Computed properties of Ti2RuAl (P3m1)

Ti2RuAl was modelled from Ti2CuAl (P3m1; itself made from Ti by substitution) by replacing Cu by Ru.

We optimised the atoms and lattice with plane-wave r2SCAN, keeping the symmetry. For comparison we relaxed it with PBEsol.

Computing times, on virtual CPUs of a shared Intel Xeon (Granite Rapids) server
Method | k-points | One run
r2SCAN | 15×15×4 | 52 s on 1 CPU
PBEsol | 15×15×4 | 38 s on 1 CPU
r2SCAN+SOC | 15×15×4 | 2.7 min on 2 CPUs
One run is the wall time to compute the 4-atom cell from scratch, at fixed geometry with those k-points, plus any analysis of its bands, orbitals and charges, which differs between methods.

The plasma energy is the unscreened one, from the bands' slopes on the Fermi surface, which was sampled on a fine grid of its own, and not on the k-mesh. It is not the plasmon's energy, which is shifted by transitions between bands. Among metals that have been measured, Drude fits to optical data mostly come within 10% of such values for simple and noble metals. They are up to about 40% lower for transition metals and their compounds, and lower still for strongly correlated ones. The mean over directions is a root mean square, and can be far from the value in any one direction: here the values in the basal plane and along c differ by a factor of up to 1.8. The product ρλ of resistivity and mean free path follows from the Fermi surface alone, which was sampled on a fine grid of its own, and not on the k-mesh. It assumes one mean free path λ for all electrons, and gives neither ρ nor λ by itself. The smaller it is, the less resistivity a thin film's or wire's surfaces add. As a guide to real films it is rough: among metals that have been measured, fits to resistivity against thickness match it for some, and are larger for most, at times tenfold. The mean over directions is a harmonic one, and can be far from the value in any one direction: here the values in the basal plane and along c differ by a factor of up to 2.6.

The crystal is trigonal (P3m1). Its primitive cell in fractional coordinates:
a, b, c = 2.934, 2.934, 8.441 Å; α, β, γ = 90°, 90°, 120°
Al 0.3333 0.6667 0.1441
Ti 0.3333 0.6667 0.6039
Ti 0.6667 0.3333 0.8736
Ru 0.6667 0.3333 0.3783

Method | Formation energy (eV/atom) | Volume per atom (Å³) | Drude plasma energy (mean over directions), in eV | Resistivity times mean free path, ρλ (mean over directions), in 10⁻¹⁶ Ω m²
r2SCAN | −0.274 | 15.74 | 3.74 | 11.8
PBEsol | −0.244 | 15.41 | 3.62 | 11.8

It has no band gap in r2SCAN, and the states at the Fermi level are mainly Ti d and Ru d.

At 0 K, the machine-learned potential PET-MAD-S 1.6 finds no imaginary vibration in a supercell of 64 atoms.